Computed properties of W2Mo2Se7Te (Pm)

The starting structure is that of MoSe2 (R3m), with 1/2 of the Mo replaced by W and 1/8 of the Se replaced by Te in one ordered arrangement.

PBE+D3(BJ): plane-wave DFT (GPAW), gave the structure
HSEsol: hybrid DFT (VASP), at the PBE+D3(BJ) geometry
MACE-MPA-0+D3(BJ): machine-learned potential, relaxed for itself

Computing times, on virtual CPUs of a shared server
Method | k-points | One run
PBE+D3(BJ) (GPAW) | 4×8×3 | 2.2 min on 6 CPUs
GLLB-SC (GPAW) | 4×8×3 | 4.9 min on 2 CPUs
HSEsol (VASP) | 2×5×2 | not given
MACE-MPA-0+D3(BJ) | n/a | under 1 s on 1 CPU
One run is the wall time to compute the 12-atom cell from scratch, at fixed geometry with those k-points, plus any analysis of its bands, orbitals and charges, which differs between methods.

Spin-orbit coupling is left out of the properties listed below, though the crystal holds Te and W.

data_W2Mo2Se7Te
_symmetry_space_group_name_H-M 'Pm'
_symmetry_Int_Tables_number 6
_cell_length_a 6.707
_cell_length_b 3.307
_cell_length_c 11.456
_cell_angle_alpha 90
_cell_angle_beta 106.37
_cell_angle_gamma 90
loop_
_atom_site_label
_atom_site_fract_x
_atom_site_fract_y
_atom_site_fract_z
Se1 0.736 0 0.789
Se2 0.2576 0 0.8725
Se3 0.7342 0.5 0.5401
Se4 0.2567 0.5 0.6268
Se5 0.7381 0 0.2927
Se6 0.2566 0 0.3787
Se7 0.7438 0.5 0.0388
Mo1 0.9957 0 0.1684
Mo2 0.9978 0.5 0.9121
Te1 0.2879 0.5 0.1299
W1 0.9949 0 0.6656
W2 0.9967 0.5 0.4181

Method | Band gap (eV) | Formation energy (eV/atom) | Volume per atom (Å³) | Bulk modulus (GPa)
PBE+D3(BJ) | 0.76 | −0.565 | 20.32 | n/a
HSEsol | 1.21 | n/a | n/a | n/a
MACE-MPA-0+D3(BJ) | n/a | −0.589 | 20.97 | 55

In PBE+D3(BJ) the gap is indirect; the valence edge is mainly Mo d and W d; the conduction edge is mainly Mo d and W d.

At 0 K, MACE-MPA-0+D3(BJ) finds a vibration that is very soft or unstable.